Relaxed structures: V4RhPt

Biaxial strain was applied to V4RhPt in the (001) plane. Positive strain is tensile. The atoms and the rest of the lattice relaxed, so that the only stress is the imposed one.

V4RhPt (F-43m), +1.2% biaxial strain in the (001) plane, relaxed in r2SCAN (VASP):
{"group": "I-4m2", "cell": {"a": 4.898, "c": 6.752}, "sites": [["Pt", "2c", 0, 0.5, 0.25], ["Rh", "2a", 0, 0, 0], ["V", "8i", 0, 0.2506, 0.6256]]}

V4RhPt (F-43m), +1.2% biaxial strain in the (001) plane, relaxed in PBEsol (GPAW):
{"group": "I-4m2", "cell": {"a": 4.876, "c": 6.726}, "sites": [["Pt", "2d", 0, 0.5, 0.75], ["Rh", "2a", 0, 0, 0], ["V", "8i", 0, 0.2505, 0.3744]]}

V4RhPt (F-43m), +2.4% biaxial strain in the (001) plane, relaxed in r2SCAN (VASP):
{"group": "I-4m2", "cell": {"a": 4.956, "c": 6.664}, "sites": [["Pt", "2d", 0, 0.5, 0.75], ["Rh", "2a", 0, 0, 0], ["V", "8i", 0, 0.2504, 0.3742]]}

V4RhPt (F-43m), +2.4% biaxial strain in the (001) plane, relaxed in PBEsol (GPAW):
{"group": "I-4m2", "cell": {"a": 4.933, "c": 6.642}, "sites": [["Pt", "2d", 0, 0.5, 0.75], ["Rh", "2a", 0, 0, 0], ["V", "8i", 0, 0.2503, 0.3742]]}

V4RhPt (F-43m), +3.6% biaxial strain in the (001) plane, relaxed in r2SCAN (VASP):
{"group": "I-4m2", "cell": {"a": 5.014, "c": 6.579}, "sites": [["Pt", "2c", 0, 0.5, 0.25], ["Rh", "2a", 0, 0, 0], ["V", "8i", 0, 0.2502, 0.626]]}

V4RhPt (F-43m), +3.6% biaxial strain in the (001) plane, relaxed in PBEsol (GPAW):
{"group": "I-4m2", "cell": {"a": 4.991, "c": 6.56}, "sites": [["Pt", "2c", 0, 0.5, 0.25], ["Rh", "2a", 0, 0, 0], ["V", "8i", 0, 0.25, 0.6261]]}

V4RhPt (F-43m), +3.6% biaxial strain in the (001) plane, other dimensions held, relaxed in r2SCAN (VASP):
{"group": "I-4m2", "cell": {"a": 5.014, "c": 6.844}, "sites": [["Pt", "2c", 0, 0.5, 0.25], ["Rh", "2a", 0, 0, 0], ["V", "8i", 0, 0.2507, 0.6257]]}

V4RhPt (F-43m), +3.6% biaxial strain in the (001) plane, other dimensions held, relaxed in PBEsol (GPAW):
{"group": "I-4m2", "cell": {"a": 4.991, "c": 6.813}, "sites": [["Pt", "2c", 0, 0.5, 0.25], ["Rh", "2a", 0, 0, 0], ["V", "8i", 0, 0.2505, 0.6257]]}
